Relaxed structures: Pd

One point defect at a time was put into pure Pd: Pd vacancy; Pd interstitial; H interstitial. The perfect cell has 27 atoms. Its lattice was held, and the atoms relaxed.

A neutral Pd interstitial in Pd (Fm-3m), 27-atom cell, relaxed in PBEsol (Quantum ESPRESSO):
{"group": "Fm-3m", "cell": {"a": 11.646}, "sites": [["Pd", "4a", 0, 0, 0], ["Pd", "4b", 0, 0, 0.5], ["Pd", "24e", 0, 0, 0.3016], ["Pd", "32f", 0.1657, 0.1657, 0.3343], ["Pd", "48h", 0, 0.1679, 0.1679]]}
